In3B3N4As2 (Amm2)

This crystal was derived from Ga3B3N4As2 (Amm2; itself made from BN by substitution) by replacing Ga by In.

Method
r2SCAN+D3(BJ): meta-GGA DFT (VASP), gave the structure
rev-vdW-DF2: plane-wave DFT (VASP), relaxed for itself

Computing times, on virtual CPUs of a shared Intel Xeon server
Method | k-points | One run
r2SCAN+D3(BJ) (VASP) | 10×10×5 | 5.3 min on 6 CPUs
rev-vdW-DF2 (VASP) | 10×10×5 | 3.2 min on 4 CPUs
r2SCAN+rVV10 (VASP) | 10×10×5 | 4.3 min on 16 CPUs
SCAN+rVV10 (VASP) | 10×10×5 | 2.6 min on 12 CPUs
HSE06+D3(BJ) (VASP) | 6×6×3 | 2.6 h on 16 CPUs
One run is the wall time to compute the 12-atom cell from scratch, at fixed geometry with those k-points, plus any analysis of its bands, orbitals and charges, which differs between methods.

An atom moved by 1.5 Å as the cell relaxed, so its bonds may not be those that it was built with. The cell's proportions changed by 57% as it relaxed. A machine-learned potential finds that this structure, once disturbed, distorts and gains at least 141 meV per atom. Optical values are for the mean permittivity over polarisations, from direct transitions, broadened by 0.1 eV or more, and lack excitons, local fields and phonons. They have a k-mesh of their own (14×14×8), which can leave them a few per cent off. Free electrons have Gaussian fillings of 0.2 eV here, and an assumed damping of 0.1 eV. In tests on known metals, the reflectance of orange or red light was typically 5 points off, but up to 30 in coloured ones such as copper and gold. A good reflector's index mostly follows from the damping, and can be several times off. In tests on known crystals, the index and extinction at 193 nm were typically 0.1 off, and at times 0.6. The density of states is a broadened average over interpolated bands, and can be 20% or more from the value at the Fermi level itself. A review of the runs doubts the reflectance at 589 nm and refractive index at 589 nm from r2SCAN+D3(BJ) (VASP) and rev-vdW-DF2 (VASP), as the result may have an error that comes from the set-up or the analysis.

Structure
The crystal is orthorhombic (Amm2). Its primitive cell in POSCAR format:
In3B3N4As2
1.0
0 2.8323 0
0 -1.4162 -12.1739
-5.7389 0 0
B N In As
3 4 3 2
Direct
0.0355 0.0711 0
0.7727 0.5454 0.5
0.1848 0.3695 0.5
0.9779 0.9558 0
0.7164 0.4329 0.5
0.5642 0.1284 0
0.1291 0.2582 0.5
0.4199 0.8397 0
0.6551 0.3102 0
0.5627 0.1254 0.5
0.3323 0.6647 0.5
0.3161 0.6321 0

Properties
Property | r2SCAN+D3(BJ) | rev-vdW-DF2
Formation energy (eV/atom) | −0.003 | 0.041
Volume per atom (Å³) | 16.49 | 16.68
Reflectance at 589 nm (%) | 41.4 | 18.2
Refractive index at 589 nm | 0.82 | 1.49
Extinction coefficient at 193 nm | 1.62 | 1.78
Density of states within 0.4 eV of E_F (states/eV per atom) | 0.17 | 0.20

It has no band gap in r2SCAN+D3(BJ). With 13×13×7 k-points in place of 10×10×5, r2SCAN+D3(BJ) gives a density of states within 0.4 eV of E_F of 0.20 states/eV per atom.